Relaxed structures from a DFT study of interstitial N in CdS (F-43m)

They can include metastable forms and reference structures, such as a clean host or a free molecule. Learned potentials proposed many of the starting structures, and made any amorphous part.

A periodic cell (Cd27NS27, atomic moments summing to 0.7 μB), relaxed in r2SCAN:
55
Lattice="-8.8163 0 8.8163 0 8.8163 8.8163 -8.8163 8.8163 0" pbc="T T T"
Cd -5.853 8.77 2.928
S -4.427 4.388 4.349
S -10.332 10.309 4.3
S -7.356 7.331 4.401
Cd -8.67 9.065 5.676
Cd -2.949 2.943 5.826
Cd -5.871 5.854 5.848
Cd -2.925 8.778 5.859
Cd -8.817 14.659 5.852
Cd -11.642 5.822 5.973
S -7.271 4.274 7.254
S -4.403 7.299 7.32
S -13.305 10.317 7.253
S -7.247 10.356 7.333
S -10.281 13.174 7.318
N -10.167 6.509 7.426
S -9.889 8.115 7.718
Cd -8.757 5.556 8.827
Cd -5.952 8.719 8.779
Cd -2.97 11.644 8.825
Cd -14.684 11.742 8.837
Cd -8.796 11.747 8.809
Cd -11.748 14.656 8.786
Cd -5.87 14.666 8.796
Cd -8.804 17.6 8.795
Cd -11.934 9.07 8.912
S -7.35 7.182 10.25
S -13.198 7.334 10.238
S -10.336 4.279 10.32
S -16.138 10.229 10.274
S -4.456 10.164 10.265
S -13.204 13.195 10.284
S -7.323 13.201 10.284
S -10.271 16.113 10.257
S -10.278 10.355 10.351
Cd -8.827 8.721 11.643
Cd -11.747 5.857 11.718
Cd -17.575 11.742 11.729
Cd -5.876 11.692 11.728
Cd -8.81 14.667 11.737
Cd -11.769 17.557 11.723
Cd -11.749 11.797 11.816
Cd -14.635 14.691 11.78
S -7.344 10.165 13.141
S -10.281 7.3 13.194
S -13.208 10.242 13.209
S -16.134 13.197 13.214
S -10.222 13.192 13.239
S -13.128 16.083 13.292
Cd -8.78 11.648 14.629
Cd -14.701 17.56 14.644
Cd -14.605 11.795 14.668
S -10.271 10.236 16.145
S -16.161 16.113 16.146
S -13.185 13.185 16.202

A periodic cell (Cd64NS64, charge -1), relaxed in r2SCAN:
129
Lattice="-11.755 0 11.755 0 11.755 11.755 -11.755 11.755 0" pbc="T T T"
Cd -8.796 5.898 2.899
Cd -8.799 11.709 2.98
S -7.337 7.404 4.335
S -13.142 13.131 4.325
S -4.382 4.402 4.372
S -10.232 10.18 4.424
Cd -2.794 2.948 5.731
Cd -5.839 5.971 5.779
Cd -11.687 5.885 5.908
Cd -11.71 11.68 5.855
Cd -5.916 11.683 5.947
Cd -8.829 14.687 5.899
Cd -8.863 8.657 5.974
S -7.169 4.314 7.134
S -15.889 13.007 7.074
S -4.385 7.369 7.323
S -13.107 10.136 7.312
S -13.192 16.158 7.322
S -7.354 10.17 7.388
S -10.272 13.168 7.351
S -10.1 7.053 7.467
Cd -17.176 14.687 8.365
Cd -11.598 8.62 8.74
Cd -8.735 0.273 8.846
Cd -14.714 5.907 8.819
Cd -2.841 5.975 8.78
Cd -17.628 8.881 8.806
Cd -14.559 11.633 8.762
Cd -8.809 11.685 8.822
Cd -11.734 14.678 8.796
Cd -5.883 14.679 8.819
Cd -5.957 8.639 8.896
Cd -3.01 11.683 8.852
Cd -8.541 5.074 9.13
S -18.804 13.607 9.984
S -15.95 16.073 10.112
S -7.356 7.08 10.296
S -13.32 7.469 10.258
S -10.241 10.165 10.274
S -4.448 10.17 10.292
S -16.223 10.422 10.264
S -13.162 13.153 10.253
S -7.341 13.182 10.278
S -10.261 16.157 10.266
S -13.149 19.161 10.277
S -10.648 4.471 10.408
N -7.593 3.34 10.526
Cd -17.956 16.82 11.473
Cd -17.633 5.901 11.737
Cd -8.76 8.633 11.7
Cd -20.539 8.899 11.722
Cd -14.775 8.943 11.731
Cd -11.688 11.677 11.711
Cd -5.885 11.685 11.745
Cd -0.042 11.708 11.736
Cd -17.667 12.029 11.671
Cd -14.594 14.673 11.722
Cd -8.802 14.676 11.739
Cd -11.715 17.654 11.736
Cd -11.952 6.059 11.832
Cd -2.961 14.685 11.764
Cd -14.791 20.413 11.803
Cd -9.127 3.183 12.057
S -16.28 18.811 13.042
S -19.059 10.418 13.129
S -16.18 7.4 13.199
S -7.334 10.165 13.181
S -13.259 10.345 13.224
S -10.26 13.18 13.199
S -4.412 13.167 13.209
S -16.174 13.358 13.245
S -13.172 16.17 13.2
S -7.328 16.156 13.198
S -10.232 19.141 13.172
S -13.239 21.935 13.173
S -13.279 4.41 13.26
S -10.347 7.396 13.281
S -22.085 13.127 13.268
S -19.232 16.224 13.582
Cd -17.555 20.378 14.537
Cd -17.655 8.915 14.628
Cd -8.773 11.677 14.626
Cd -14.722 17.642 14.627
Cd -14.672 23.436 14.647
Cd -11.736 2.958 14.674
Cd -14.72 5.939 14.69
Cd -11.789 8.913 14.722
Cd -14.728 11.838 14.682
Cd -11.722 14.687 14.664
Cd -5.859 14.677 14.668
Cd -11.742 20.541 14.683
Cd -17.665 14.716 14.827
Cd -8.898 6.059 14.887
S -16.126 21.893 16.047
S -16.172 10.327 16.146
S -7.313 13.152 16.099
S -10.258 16.169 16.114
S -13.185 19.028 16.127
S -13.236 7.388 16.173
S -10.288 10.344 16.194
S -19.118 13.169 16.234
S -13.222 13.266 16.16
S -22.08 16.166 16.218
S -16.145 16.201 16.205
S -19.077 19.224 16.255
Cd -8.779 14.671 17.534
Cd -17.578 23.39 17.498
Cd -14.696 8.885 17.633
Cd -17.638 17.663 17.649
Cd -14.646 20.511 17.586
Cd -11.756 5.94 17.659
Cd -8.796 8.942 17.709
Cd -11.745 11.837 17.664
Cd -14.715 14.695 17.651
S -13.207 10.326 19.109
S -16.176 13.19 19.113
S -10.307 13.357 19.11
S -19.099 16.163 19.108
S -13.269 16.201 19.082
S -16.172 19.146 19.109
S -22.017 19.156 19.118
S -19.084 22.177 19.156
Cd -11.689 8.916 20.593
Cd -11.892 14.713 20.599
Cd -20.556 17.657 20.569
S -16.171 16.162 22.036
S -19.087 19.141 22.024
S -21.945 22.173 21.998
S -13.295 13.167 22.055

A periodic cell (Cd64NS64, charge +1, atomic moments summing to 1.3 μB), relaxed in r2SCAN:
129
Lattice="-11.755 0 11.755 0 11.755 11.755 -11.755 11.755 0" pbc="T T T"
Cd -2.911 2.927 0.032
Cd -5.884 5.88 0.036
Cd -8.832 8.846 0.029
Cd -5.875 2.934 2.943
Cd -0.035 2.926 2.908
Cd -8.818 5.879 2.944
Cd -2.948 5.879 2.946
Cd -5.872 8.807 2.944
Cd -8.833 11.698 2.891
S -4.408 4.402 4.408
S -7.343 7.341 4.407
S -10.294 10.265 4.4
S -13.224 13.214 4.409
Cd -9.122 14.374 5.583
Cd -5.875 0.014 5.874
Cd -8.816 2.944 5.878
Cd -2.944 2.934 5.875
Cd -11.748 5.879 5.876
Cd -5.878 5.872 5.879
Cd -0.04 5.879 5.882
Cd -14.681 8.829 5.868
Cd -8.822 8.8 5.872
Cd -2.945 8.807 5.87
Cd -11.819 11.679 5.863
Cd -5.879 11.707 5.88
S -7.347 4.405 7.348
S -4.406 7.341 7.344
S -7.345 10.262 7.348
S -16.162 13.227 7.348
S -13.229 16.157 7.347
S -10.286 7.342 7.351
S -13.246 10.265 7.38
S -10.351 13.134 7.369
Cd -8.821 0.015 8.82
Cd -11.75 2.935 8.821
Cd -5.878 2.944 8.816
Cd -14.661 5.878 8.813
Cd -8.815 5.873 8.816
Cd -2.944 5.879 8.819
Cd -11.754 8.801 8.825
Cd -5.87 8.799 8.823
Cd -0.026 8.843 8.83
Cd -17.609 8.899 8.837
Cd -8.818 11.696 8.821
Cd -2.889 11.696 8.832
Cd -14.679 11.793 8.826
Cd -11.746 14.723 8.815
Cd -5.588 14.371 9.116
S -10.224 16.205 10.226
S -10.287 4.404 10.288
S -13.229 7.343 10.3
S -7.349 7.342 10.288
S -16.139 10.332 10.312
S -10.299 10.271 10.301
S -4.397 10.264 10.295
S -19.102 13.228 10.288
S -13.203 13.256 10.29
S -16.162 16.163 10.287
S -13.215 19.09 10.284
S -7.367 13.132 10.355
Cd -5.875 5.879 11.749
Cd -8.814 14.723 11.746
Cd -11.744 17.618 11.745
Cd -8.821 2.935 11.751
Cd -11.75 5.876 11.75
Cd -14.692 8.827 11.759
Cd -8.824 8.801 11.755
Cd -5.859 11.677 11.821
Cd -17.626 11.793 11.77
Cd -11.758 11.765 11.758
Cd -14.689 14.709 11.758
Cd -14.684 20.546 11.767
Cd -11.76 23.506 11.76
S -13.228 4.42 13.225
S -16.154 7.348 13.224
S -10.299 7.344 13.229
S -19.074 10.279 13.217
S -13.226 10.298 13.225
S -7.378 10.262 13.249
S -22.042 13.218 13.227
S -4.407 13.214 13.225
S -16.159 13.255 13.244
S -10.289 13.255 13.203
S -19.105 16.159 13.22
S -13.229 16.182 13.231
S -7.346 16.158 13.229
S -16.167 19.088 13.236
S -10.284 19.09 13.218
S -13.224 22.03 13.226
Cd -8.813 5.878 14.661
Cd -11.76 8.828 14.69
Cd -5.867 8.825 14.685
Cd -14.693 11.766 14.692
Cd -8.825 11.792 14.678
Cd -17.633 14.725 14.694
Cd -11.757 14.709 14.689
Cd -14.716 17.618 14.717
Cd -11.767 20.547 14.687
Cd -14.692 23.502 14.693
S -10.31 10.33 16.138
S -19.081 13.159 16.114
S -22.072 16.178 16.137
S -19.155 19.149 16.133
S -13.225 7.348 16.153
S -16.155 10.281 16.154
S -7.348 13.227 16.162
S -13.243 13.255 16.158
S -16.232 16.193 16.234
S -10.286 16.163 16.163
S -13.235 19.088 16.169
S -16.165 22.039 16.166
Cd -8.837 8.896 17.607
Cd -11.769 11.792 17.624
Cd -14.691 14.724 17.633
Cd -17.576 17.865 17.581
S -22.087 19.165 19.047
S -13.214 10.277 19.072
S -16.11 13.158 19.081
S -10.287 13.228 19.102
S -13.219 16.16 19.106
N -19.091 16.998 19.116
S -19.103 22.053 19.102
S -19.25 15.443 19.246
S -16.129 19.154 19.157
Cd -20.65 17.919 20.654
S -13.227 13.219 22.042
S -22.043 22.044 22.042
S -16.141 16.177 22.068
S -19.048 19.171 22.09

A periodic cell (Cd64NS64, charge +3), relaxed in r2SCAN:
129
Lattice="-11.755 0 11.755 0 11.755 11.755 -11.755 11.755 0" pbc="T T T"
Cd -5.765 8.657 2.912
Cd -5.889 2.948 2.955
Cd -2.911 5.84 2.953
Cd -0.113 3.042 3.092
Cd -8.453 10.909 3.367
S -4.413 4.416 4.416
S -7.349 7.36 4.411
S -13.244 13.214 4.427
S -10.401 10.173 4.553
Cd -8.797 2.952 5.862
Cd -2.948 2.97 5.892
Cd -5.865 5.885 5.891
Cd -0.063 5.967 5.941
Cd -8.979 14.824 5.945
Cd -8.843 8.683 5.973
Cd -11.819 11.81 5.965
Cd -5.616 11.478 6.136
S -16.134 13.198 7.32
S -7.343 4.414 7.36
S -10.37 7.314 7.374
S -4.423 7.383 7.354
S -13.246 10.275 7.361
S -7.403 10.277 7.354
S -10.293 13.242 7.364
S -13.242 16.188 7.367
Cd -5.797 2.943 8.736
Cd -8.824 5.922 8.76
Cd -2.947 5.921 8.829
Cd -11.787 8.835 8.845
Cd -14.696 11.752 8.829
Cd -11.778 14.727 8.841
Cd -5.926 14.703 8.845
Cd -8.827 17.621 8.812
Cd -5.886 8.818 8.857
Cd -8.837 11.791 8.86
S -10.379 4.486 10.223
S -19.052 13.206 10.237
S -13.246 7.341 10.281
S -7.373 7.339 10.296
S -16.172 10.281 10.286
S -10.295 10.292 10.277
S -4.412 10.308 10.295
S -13.221 13.219 10.278
S -7.359 13.231 10.306
S -16.172 16.17 10.287
S -10.287 16.172 10.292
S -13.226 19.139 10.305
Cd -8.444 3.396 11.189
Cd -0.281 11.474 11.485
Cd -5.803 5.966 11.719
Cd -14.69 8.825 11.743
Cd -17.56 11.791 11.738
Cd -14.645 14.725 11.72
Cd -11.762 17.639 11.746
Cd -5.888 17.594 11.736
Cd -8.817 20.479 11.729
Cd -11.797 5.941 11.795
Cd -2.965 8.823 11.772
Cd -8.822 8.858 11.754
Cd -11.75 11.766 11.757
Cd -5.896 11.766 11.774
Cd -8.833 14.707 11.775
Cd -2.988 14.705 11.778
S -13.203 4.375 13.211
S -16.101 7.264 13.174
S -10.297 7.383 13.211
S -18.992 10.183 13.161
S -13.225 10.283 13.208
S -7.357 10.295 13.23
S -16.115 13.229 13.21
S -10.289 13.223 13.225
S -4.424 13.23 13.234
S -19.113 16.176 13.231
S -13.221 16.173 13.229
S -7.346 16.161 13.23
S -10.277 19.088 13.236
S -16.167 19.118 13.261
S -13.231 22.043 13.283
S -20.408 13.607 13.832
N -21.876 13.675 13.788
Cd -17.41 14.816 14.611
Cd -8.852 5.974 14.7
Cd -11.76 8.848 14.701
Cd -5.899 8.854 14.708
Cd -14.629 11.766 14.685
Cd -8.822 11.772 14.699
Cd -2.993 11.78 14.716
Cd -11.737 14.703 14.682
Cd -14.675 17.638 14.691
Cd -8.807 17.609 14.703
Cd -11.786 20.485 14.686
S -19.409 13.364 15.815
S -13.241 7.369 16.149
S -16.161 10.274 16.105
S -10.286 10.292 16.164
S -13.207 13.23 16.161
S -7.346 13.224 16.167
S -16.156 16.202 16.213
S -10.283 16.162 16.167
S -22.086 16.278 16.177
S -19.105 19.116 16.165
S -13.25 19.09 16.186
S -16.166 22.038 16.172
Cd -14.675 8.821 17.643
Cd -8.823 8.837 17.631
Cd -11.75 11.75 17.626
Cd -5.887 11.755 17.623
Cd -14.659 14.691 17.612
Cd -11.784 17.594 17.614
Cd -14.714 20.575 17.644
Cd -17.661 17.68 17.659
S -13.233 10.311 19.12
S -10.276 13.23 19.081
S -16.178 13.264 19.098
S -19.111 16.145 19.075
S -13.249 16.154 19.105
S -22.029 19.125 19.121
S -16.168 19.102 19.111
S -19.094 22.036 19.101
Cd -8.815 11.763 20.507
Cd -11.76 14.675 20.503
Cd -11.752 8.824 20.566
Cd -14.708 11.783 20.579
Cd -14.709 17.634 20.571
Cd -17.635 20.572 20.568
S -13.227 13.268 22.045
S -16.166 16.142 22.021
S -19.087 19.072 22.018
S -21.983 22.048 22.053

A periodic cell (Cd64NS64, atomic moments summing to 0.7 μB), relaxed in r2SCAN:
129
Lattice="-11.755 0 11.755 0 11.755 11.755 -11.755 11.755 0" pbc="T T T"
Cd -8.816 11.752 2.935
S -4.414 4.413 4.385
S -7.349 7.351 4.396
S -10.286 10.284 4.402
S -13.206 13.227 4.384
Cd -5.602 0.225 5.782
Cd -2.889 2.989 5.831
Cd -0.063 5.812 5.826
Cd -8.805 2.946 5.868
Cd -11.734 5.876 5.862
Cd -5.88 5.882 5.863
Cd -14.662 8.818 5.858
Cd -8.817 8.816 5.871
Cd -11.752 11.759 5.871
Cd -5.884 11.753 5.87
S -7.349 4.417 7.34
S -10.284 7.349 7.345
S -4.418 7.347 7.336
S -13.217 10.288 7.348
S -7.352 10.283 7.34
S -10.285 13.223 7.347
S -16.066 13.342 7.408
S -13.236 16.158 7.379
Cd -5.907 2.965 8.839
Cd -14.611 5.807 8.819
Cd -8.815 5.885 8.815
Cd -2.978 5.875 8.829
Cd -11.75 8.819 8.818
Cd -5.887 8.815 8.812
Cd -2.945 11.744 8.809
Cd -14.661 11.77 8.822
Cd -8.815 11.752 8.814
Cd -11.733 14.7 8.833
Cd -5.884 14.691 8.81
Cd -17.377 8.704 8.904
Cd -0.061 8.792 8.851
S -19.125 13.143 10.197
S -10.269 4.388 10.273
S -13.204 7.334 10.287
S -7.353 7.351 10.29
S -16.106 10.319 10.33
S -10.283 10.287 10.291
S -4.42 10.279 10.286
S -13.208 13.239 10.31
S -7.35 13.22 10.287
S -16.198 16.173 10.32
S -10.274 16.171 10.31
S -13.287 19.088 10.328
Cd -11.731 5.86 11.748
Cd -17.656 11.763 11.748
Cd -20.551 14.638 11.699
Cd -5.902 5.899 11.793
Cd -14.656 8.805 11.768
Cd -8.814 8.824 11.764
Cd -3.008 8.797 11.799
Cd -5.888 11.744 11.757
Cd -11.728 11.773 11.766
Cd -14.702 14.703 11.763
Cd -8.817 14.684 11.764
Cd -11.771 17.639 11.761
S -13.224 4.4 13.204
S -10.283 7.338 13.213
S -16.176 7.356 13.196
S -19.106 10.283 13.212
S -13.227 10.308 13.216
S -7.343 10.277 13.244
S -22.027 13.202 13.192
S -16.192 13.23 13.215
S -4.409 13.219 13.212
S -19.132 16.132 13.202
S -13.239 16.171 13.241
S -7.335 16.178 13.199
S -10.263 19.105 13.196
S -13.205 22.01 13.191
S -10.265 13.222 13.258
S -16.235 19.122 13.3
Cd -11.784 8.798 14.647
Cd -2.878 11.76 14.626
Cd -11.735 2.927 14.653
Cd -14.71 5.877 14.653
Cd -17.636 8.82 14.684
Cd -8.793 11.74 14.72
Cd -14.718 11.764 14.681
Cd -17.647 14.706 14.694
Cd -11.763 14.697 14.7
Cd -5.88 14.704 14.662
Cd -20.571 17.618 14.681
Cd -14.714 17.643 14.706
Cd -8.808 17.64 14.673
Cd -11.733 20.564 14.675
Cd -17.704 20.593 14.816
S -13.244 7.337 16.133
S -10.364 10.31 16.104
S -22.045 16.141 16.144
S -10.265 16.163 16.144
S -13.198 19.094 16.145
S -16.07 22.052 16.107
S -16.169 10.283 16.153
S -19.107 13.221 16.158
S -13.263 13.242 16.15
S -7.315 13.227 16.172
S -16.21 16.193 16.172
S -19.23 19.119 16.212
Cd -9.157 8.72 17.642
Cd -14.694 8.813 17.621
Cd -11.791 11.772 17.613
Cd -20.572 14.695 17.631
Cd -14.735 14.716 17.62
Cd -17.683 17.697 17.633
S -18.383 21.681 18.628
S -13.228 10.278 19.094
S -16.171 13.219 19.097
S -10.297 13.232 19.057
S -13.184 16.124 19.067
S -19.102 16.166 19.097
S -16.043 19.009 19.07
N -19.961 21.897 19.091
S -22.192 18.969 19.17
Cd -8.874 11.69 20.492
Cd -11.736 14.67 20.566
Cd -20.563 17.628 20.571
S -13.227 13.218 22.029
S -16.164 16.165 22.024
S -19.077 19.143 21.983
S -22.072 22.013 22.033
Cd -11.755 11.742 23.486
Cd -14.703 14.69 23.492
Cd -17.64 17.65 23.472
Cd -20.562 20.586 23.477

A periodic cell (Cd64NS64, charge +2, atomic moments summing to 0.6 μB), relaxed in r2SCAN:
129
Lattice="-11.755 0 11.755 0 11.755 11.755 -11.755 11.755 0" pbc="T T T"
S -7.31 7.325 4.348
S -10.343 10.393 4.31
S -4.421 4.412 4.385
S -13.253 13.251 4.376
Cd -8.437 9.26 5.339
Cd -2.94 2.973 5.861
Cd -5.826 5.895 5.871
Cd -11.77 11.856 5.858
S -7.323 4.387 7.283
S -4.386 7.346 7.339
S -7.338 10.289 7.342
S -13.323 10.395 7.284
S -16.2 13.274 7.308
S -10.293 13.25 7.341
S -13.224 16.168 7.341
N -10.18 6.94 7.465
S -9.829 8.374 7.812
Cd -5.867 2.961 8.829
Cd -17.644 8.836 8.826
Cd -5.85 8.766 8.818
Cd -20.559 11.75 8.829
Cd -2.938 11.725 8.825
Cd -8.84 11.812 8.802
Cd -14.788 11.872 8.828
Cd -11.764 14.726 8.824
Cd -5.9 14.703 8.822
Cd -14.672 17.634 8.824
Cd -8.666 5.606 8.965
Cd -12.303 9.255 9.189
S -10.346 4.383 10.31
S -13.286 7.322 10.325
S -7.354 7.314 10.28
S -16.158 10.306 10.286
S -10.298 10.28 10.294
S -4.431 10.263 10.276
S -19.099 13.246 10.281
S -13.223 13.235 10.293
S -7.358 13.208 10.283
S -16.154 16.176 10.294
S -10.283 16.171 10.285
S -13.221 19.108 10.286
Cd -20.563 8.835 11.745
Cd -2.943 8.813 11.747
Cd -8.817 14.705 11.74
Cd -11.76 17.637 11.744
Cd -5.899 17.635 11.742
Cd -11.759 5.891 11.805
Cd -14.752 8.837 11.806
Cd -8.817 8.761 11.784
Cd -5.887 11.738 11.751
Cd -17.627 11.788 11.753
Cd -11.777 11.838 11.836
Cd -20.551 14.711 11.761
Cd -14.687 14.724 11.78
Cd -2.956 14.684 11.756
Cd -17.585 17.642 11.802
Cd -11.757 23.496 11.752
S -13.247 4.41 13.211
S -16.168 7.321 13.22
S -10.295 7.342 13.249
S -19.097 10.306 13.223
S -13.223 10.289 13.228
S -7.363 10.261 13.204
S -16.154 13.236 13.232
S -4.43 13.213 13.21
S -22.074 13.272 13.186
S -19.092 16.174 13.232
S -7.349 16.155 13.217
S -10.283 19.112 13.209
S -13.241 22.04 13.219
S -10.262 13.248 13.255
S -13.208 16.182 13.25
S -16.125 19.104 13.264
Cd -17.583 8.838 14.636
Cd -20.554 11.868 14.597
Cd -8.838 17.621 14.637
Cd -11.777 20.556 14.641
Cd -11.766 2.972 14.688
Cd -14.686 5.879 14.7
Cd -11.76 8.826 14.718
Cd -5.889 8.812 14.69
Cd -8.812 11.725 14.697
Cd -14.687 11.779 14.703
Cd -2.958 11.759 14.678
Cd -17.607 14.723 14.701
Cd -11.753 14.719 14.724
Cd -5.884 14.687 14.683
Cd -20.562 17.63 14.715
Cd -14.643 17.658 14.748
S -7.341 13.201 16.143
S -16.174 22.041 16.148
S -13.225 7.344 16.163
S -16.163 10.289 16.167
S -10.284 10.282 16.171
S -19.093 13.233 16.165
S -13.214 13.234 16.179
S -22.046 16.166 16.164
S -16.139 16.18 16.183
S -10.243 16.179 16.196
S -19.103 19.106 16.168
S -13.14 19.125 16.252
Cd -11.749 5.888 17.637
Cd -14.67 8.828 17.628
Cd -11.756 11.744 17.635
Cd -5.884 11.744 17.63
Cd -17.553 11.839 17.615
Cd -8.813 14.621 17.62
Cd -20.563 14.723 17.624
Cd -14.669 14.719 17.642
Cd -17.646 17.635 17.631
Cd -20.571 20.572 17.642
Cd -14.753 20.557 17.612
Cd -11.746 17.558 17.654
S -13.219 10.282 19.107
S -16.136 13.248 19.133
S -10.283 13.207 19.11
S -19.105 16.169 19.107
S -22.04 19.105 19.104
S -16.181 19.111 19.107
S -19.101 22.044 19.105
S -13.2 16.177 19.155
Cd -11.773 14.619 20.583
Cd -20.574 17.648 20.57
Cd -14.761 17.619 20.561
Cd -23.501 20.572 20.573
S -16.18 16.152 22.048
S -19.103 19.111 22.041
S -22.038 22.044 22.042
S -13.249 13.199 22.055

A periodic cell (Cd64NS64, charge +1, atomic moments summing to 1.3 μB), relaxed in r2SCAN:
129
Lattice="-11.755 0 11.755 0 11.755 11.755 -11.755 11.755 0" pbc="T T T"
Cd -5.861 2.941 2.931
Cd -2.927 5.844 2.926
Cd -8.802 5.899 2.932
Cd -8.821 11.753 2.937
Cd -11.746 14.68 2.939
S -4.407 4.415 4.404
S -7.329 7.363 4.403
S -10.283 10.28 4.403
S -13.223 13.221 4.403
Cd -5.861 0.016 5.855
Cd -2.934 2.943 5.861
Cd -8.808 2.95 5.873
Cd -11.74 5.904 5.878
Cd -5.875 5.884 5.875
Cd -8.814 8.819 5.87
Cd -11.749 11.757 5.864
Cd -8.805 14.679 5.875
Cd -11.729 17.605 5.904
S -7.345 4.419 7.342
S -4.41 7.37 7.328
S -13.222 10.281 7.332
S -7.342 10.289 7.334
S -16.166 13.24 7.333
S -10.283 13.217 7.343
S -13.242 16.178 7.333
S -10.281 7.368 7.358
Cd -11.742 2.926 8.817
Cd -5.878 2.95 8.808
Cd -8.812 5.886 8.81
Cd -2.94 5.908 8.801
Cd -11.751 8.846 8.811
Cd -5.88 8.824 8.813
Cd -8.822 11.738 8.81
Cd -20.569 11.755 8.821
Cd -14.683 11.768 8.76
Cd -2.939 11.756 8.822
Cd -11.729 14.746 8.762
Cd -5.881 14.671 8.794
Cd -11.745 20.565 8.825
S -13.196 7.259 10.208
S -16.174 10.312 10.248
S -13.278 13.317 10.207
S -10.268 4.396 10.273
S -7.372 7.378 10.282
S -10.345 10.335 10.33
S -4.405 10.28 10.281
S -19.091 13.222 10.272
S -7.349 13.209 10.273
S -16.185 16.207 10.259
S -10.272 16.176 10.27
S -13.219 19.101 10.283
Cd -14.959 8.516 11.45
Cd -11.67 12.071 11.633
Cd -11.749 5.824 11.748
Cd -5.891 5.915 11.74
Cd -8.829 8.855 11.747
Cd -5.868 11.756 11.745
Cd -20.568 14.679 11.745
Cd -8.776 14.727 11.722
Cd -2.941 14.679 11.742
Cd -14.724 14.763 11.734
Cd -11.75 17.635 11.748
Cd -5.91 17.589 11.724
Cd -8.822 20.562 11.745
Cd -2.935 8.818 11.752
Cd -17.664 11.749 11.755
Cd -11.753 23.506 11.754
S -13.049 9.615 13.048
S -13.222 4.387 13.219
S -16.2 7.295 13.23
S -10.228 7.276 13.198
S -19.107 10.277 13.217
S -7.34 10.283 13.217
N -13.248 11.168 13.177
S -22.035 13.219 13.219
S -4.405 13.219 13.219
S -16.207 13.276 13.172
S -19.084 16.15 13.19
S -13.224 16.166 13.218
S -7.342 16.162 13.232
S -16.162 19.102 13.22
S -10.283 19.098 13.218
S -13.221 22.037 13.22
S -10.233 13.295 13.256
Cd -17.639 8.834 14.685
Cd -8.77 11.772 14.672
Cd -2.935 11.751 14.688
Cd -17.654 14.713 14.702
Cd -11.74 14.755 14.707
Cd -20.514 17.573 14.699
Cd -14.696 17.64 14.691
Cd -17.626 20.568 14.689
Cd -11.754 20.572 14.687
Cd -14.777 11.99 14.765
Cd -11.457 8.541 14.97
S -16.104 10.305 16.097
S -13.239 7.308 16.197
S -10.242 10.321 16.185
S -19.093 13.209 16.156
S -7.338 13.238 16.158
S -13.169 13.259 16.192
S -22.031 16.153 16.162
S -16.157 16.156 16.159
S -10.261 16.193 16.171
S -19.099 19.097 16.157
S -13.221 19.099 16.157
S -16.161 22.036 16.157
Cd -14.694 8.846 17.641
Cd -17.619 11.737 17.611
Cd -14.698 14.697 17.637
Cd -17.629 17.628 17.625
Cd -14.693 20.565 17.618
Cd -11.751 11.756 17.676
Cd -20.524 20.576 17.654
S -13.217 10.28 19.11
S -16.157 13.205 19.084
S -10.264 13.224 19.099
S -13.188 16.136 19.071
S -19.096 16.156 19.092
S -22.028 19.112 19.09
S -16.158 19.094 19.095
S -19.086 22.067 19.093
Cd -14.703 17.557 20.496
Cd -17.648 20.572 20.53
Cd -20.555 17.641 20.553
S -13.217 13.219 22.035
S -16.165 16.143 22.021
S -19.089 19.108 22.028
S -22.034 22.038 22.038

A periodic cell (Cd27NS27, charge +3), relaxed in r2SCAN:
55
Lattice="-8.8163 0 8.8163 0 8.8163 8.8163 -8.8163 8.8163 0" pbc="T T T"
Cd -0.537 2.993 2.938
Cd -3.035 5.806 2.876
Cd -5.593 8.385 3.233
S -4.454 4.326 4.365
S -7.439 7.259 4.374
S -10.35 10.145 4.394
Cd -3.007 2.853 5.814
Cd -5.939 5.787 5.817
Cd -0.141 5.871 5.875
Cd -2.945 8.727 5.867
Cd -8.833 8.756 5.88
Cd -5.891 11.672 5.996
S -7.472 4.361 7.262
S -10.337 7.304 7.291
S -4.462 7.255 7.283
S -13.254 10.16 7.294
S -7.395 10.208 7.33
S -10.332 13.123 7.285
Cd -5.74 3.085 8.4
Cd -0.321 8.456 8.475
Cd -8.867 5.878 8.738
Cd -2.93 5.855 8.718
Cd -11.751 8.766 8.785
Cd -5.907 8.75 8.768
Cd -8.852 11.694 8.784
Cd -3.059 11.669 8.751
Cd -5.941 14.588 8.797
S -10.422 4.421 10.121
S -13.275 7.288 10.185
S -7.414 7.295 10.218
S -10.315 10.216 10.235
S -4.463 10.208 10.24
S -7.387 13.133 10.239
S -13.269 13.159 10.241
S -10.323 16.077 10.278
N -16.106 11.148 10.542
S -15.131 11.731 11.493
Cd -5.866 6.05 11.686
Cd -8.862 8.766 11.707
Cd -3.024 8.761 11.689
Cd -11.685 11.693 11.708
Cd -5.92 11.69 11.705
Cd -8.837 14.575 11.695
S -10.35 7.262 13.143
S -16.184 13.078 13.113
S -7.39 10.212 13.156
S -13.238 10.254 13.211
S -10.326 13.172 13.186
S -13.228 16.116 13.23
Cd -5.944 8.784 14.606
Cd -8.86 11.67 14.581
Cd -11.763 14.636 14.661
S -10.33 10.257 16.113
S -13.257 13.198 16.118
S -16.169 16.055 16.083
